Relaxed structures: Nb5Te4

Films of Nb5Te4 with (110) faces were cut to different thicknesses. Each has the bulk's composition, and bare surfaces. The in-plane lattice was held at the bulk's, and all atoms relaxed.

The (110) surface of Nb5Te4 (I4/m), 7.3 Å film, relaxed in r2SCAN:
9
Lattice="7.5673 -0.0225 0 -0.8994 3.6008 0 0 0 18.0148" pbc="T T F"
Te 1.044 2.173 6.358
Nb 6.201 3.462 7.137
Te 4.591 1.147 7.269
Nb 2.074 0.518 8.535
Nb -0.45 1.8 9.007
Nb 4.594 3.06 9.48
Te 2.076 2.431 10.746
Nb 0.467 0.117 10.877
Te 5.624 1.405 11.657

The (110) surface of Nb5Te4 (I4/m), 7.3 Å film, relaxed in PBEsol:
9
Lattice="7.4893 0 0 -0.8797 3.5218 0 0 0 18.0148" pbc="T T F"
Te 1.08 2.14 6.446
Nb 6.112 3.398 7.101
Te 4.508 1.126 7.183
Nb 2.142 0.535 8.611
Nb -0.44 1.761 9.007
Nb 4.468 2.987 9.404
Te 2.101 2.396 10.832
Nb 0.497 0.124 10.913
Te 5.53 1.381 11.569

The (110) surface of Nb5Te4 (I4/m), 14.5 Å film, relaxed in r2SCAN:
18
Lattice="7.5673 -0.0225 0 -0.8994 3.6008 0 0 0 25.2808" pbc="T T F"
Te 0.904 2.139 6.416
Te 4.428 1.106 7.034
Nb 6 3.411 7.124
Nb 2.102 0.525 8.489
Nb -0.433 1.805 9.08
Nb 4.49 3.034 9.265
Te 1.991 2.41 10.633
Nb 0.419 0.105 11.307
Te 5.462 1.364 11.444
Te 1.655 0.413 13.837
Nb 6.698 1.673 13.974
Te 4.227 2.969 14.648
Nb 1.728 2.344 16.016
Nb 6.651 3.574 16.201
Nb 5.016 1.253 16.792
Te 2.689 0.672 18.247
Nb 0.219 1.967 18.157
Te 5.314 3.24 18.865

The (110) surface of Nb5Te4 (I4/m), 14.5 Å film, relaxed in PBEsol:
18
Lattice="7.4893 0 0 -0.8797 3.5218 0 0 0 25.2808" pbc="T T F"
Te 0.991 2.118 6.505
Te 4.421 1.104 7.017
Nb 6.007 3.371 7.171
Nb 2.193 0.548 8.567
Nb -0.386 1.774 9.13
Nb 4.417 2.974 9.268
Te 2.004 2.371 10.72
Nb 0.412 0.103 11.37
Te 5.384 1.345 11.428
Te 1.665 0.416 13.852
Nb 6.637 1.658 13.911
Te 4.165 2.911 14.56
Nb 1.752 2.308 16.013
Nb 6.556 3.508 16.151
Nb 4.856 1.213 16.713
Nb 0.162 1.911 18.11
Te 2.629 0.657 18.264
Te 5.178 3.164 18.776

The (110) surface of Nb5Te4 (I4/m), 21.8 Å film, relaxed in r2SCAN:
27
Lattice="7.5673 -0.0225 0 -0.8994 3.6008 0 0 0 32.5469" pbc="T T F"
Te 0.93 2.145 6.397
Te 4.453 1.112 6.997
Nb 6.021 3.417 7.107
Nb 2.127 0.531 8.468
Nb -0.405 1.811 9.059
Nb 4.516 3.041 9.242
Te 2.028 2.419 10.608
Nb 0.451 0.113 11.25
Te 5.493 1.372 11.435
Te 1.59 0.397 13.758
Nb 6.632 1.657 14.042
Te 4.197 2.961 14.63
Nb 1.725 2.344 15.782
Nb 0 0 16.273
Nb 4.943 1.235 16.765
Te 2.471 0.617 17.917
Nb 0.036 1.922 18.505
Te 5.078 3.181 18.789
Te 1.175 2.206 21.112
Nb 6.217 3.466 21.297
Te 4.64 1.159 21.939
Nb 2.151 0.537 23.305
Nb 7.073 1.767 23.487
Nb 4.541 3.047 24.078
Nb 0.647 0.162 25.44
Te 2.215 2.466 25.55
Te 5.738 1.433 26.15

The (110) surface of Nb5Te4 (I4/m), 21.8 Å film, relaxed in PBEsol:
27
Lattice="7.4893 0 0 -0.8797 3.5218 0 0 0 32.5469" pbc="T T F"
Te 0.998 2.12 6.521
Te 4.425 1.105 7.02
Nb 6.008 3.371 7.183
Nb 2.197 0.549 8.582
Nb -0.376 1.777 9.142
Nb 4.435 2.979 9.284
Te 2.025 2.377 10.728
Nb 0.429 0.107 11.351
Te 5.401 1.349 11.459
Te 1.617 0.404 13.802
Nb 6.584 1.645 14.004
Te 4.176 2.914 14.598
Nb 1.763 2.311 15.805
Nb 0 0 16.273
Nb 4.846 1.211 16.742
Te 2.434 0.608 17.949
Nb 0.026 1.877 18.543
Te 4.992 3.118 18.745
Te 1.209 2.173 21.088
Nb 6.18 3.415 21.196
Te 4.584 1.145 21.819
Nb 2.175 0.543 23.263
Nb 6.985 1.745 23.405
Nb 4.412 2.973 23.964
Nb 0.602 0.15 25.364
Te 2.184 2.416 25.526
Te 5.612 1.402 26.025
